Crystal record: Hf2MoGa2 (P4/mbm)

Hf2MoGa2 was built from Ta2MoGa2 (P4/mbm) by replacing Ta by Hf.

How was it computed?
r2SCAN: meta-GGA DFT (VASP), gave the structure
PBEsol: plane-wave DFT (GPAW), relaxed for itself
PET-OMAD-S: machine-learned potential, relaxed for itself

Computing times, on virtual CPUs of a shared AMD EPYC server
Method | k-points | One run
r2SCAN (VASP) | 5×5×9 | not given
r2SCAN (GPAW) | 5×5×9 | 2.5 min on 4 CPUs
PBEsol (GPAW) | 5×5×9 | 1.7 min on 2 CPUs
mBEEF (VASP) | 5×5×9 | not given
PET-OMAD-S | n/a | under 1 s on 1 CPU
One run is the wall time to compute the 10-atom cell from scratch, at fixed geometry with those k-points, plus any analysis of its bands, orbitals and charges, which differs between methods.

The density of states is a broadened average over interpolated bands, and can be 20% or more from the value at the Fermi level itself.

Where are the atoms?
The crystal is tetragonal (P4/mbm). Its primitive cell in POSCAR format:
Hf2MoGa2
1.0
6.9091 0 0
0 6.9091 0
0 0 3.662
Ga Mo Hf
4 2 4
Direct
0.3739 0.8739 0.5
0.6261 0.1261 0.5
0.1261 0.3739 0.5
0.8739 0.6261 0.5
0 0 0.5
0.5 0.5 0.5
0.1787 0.6787 0
0.8213 0.3213 0
0.3213 0.1787 0
0.6787 0.8213 0

What does the calculation predict?
Property | r2SCAN | PBEsol | PET-OMAD-S
Formation energy (eV/atom) | −0.473 | −0.415 | −0.428
Volume per atom (Å³) | 17.48 | 17.38 | 17.27
Density of states at E_F (states/eV per atom) | 0.51 | 0.56 | n/a

It has no band gap in r2SCAN, and the states at the Fermi level are mainly Mo d and Hf d.

What is known of its stability?
At 0 K, PET-OMAD-S finds it unstable against strain.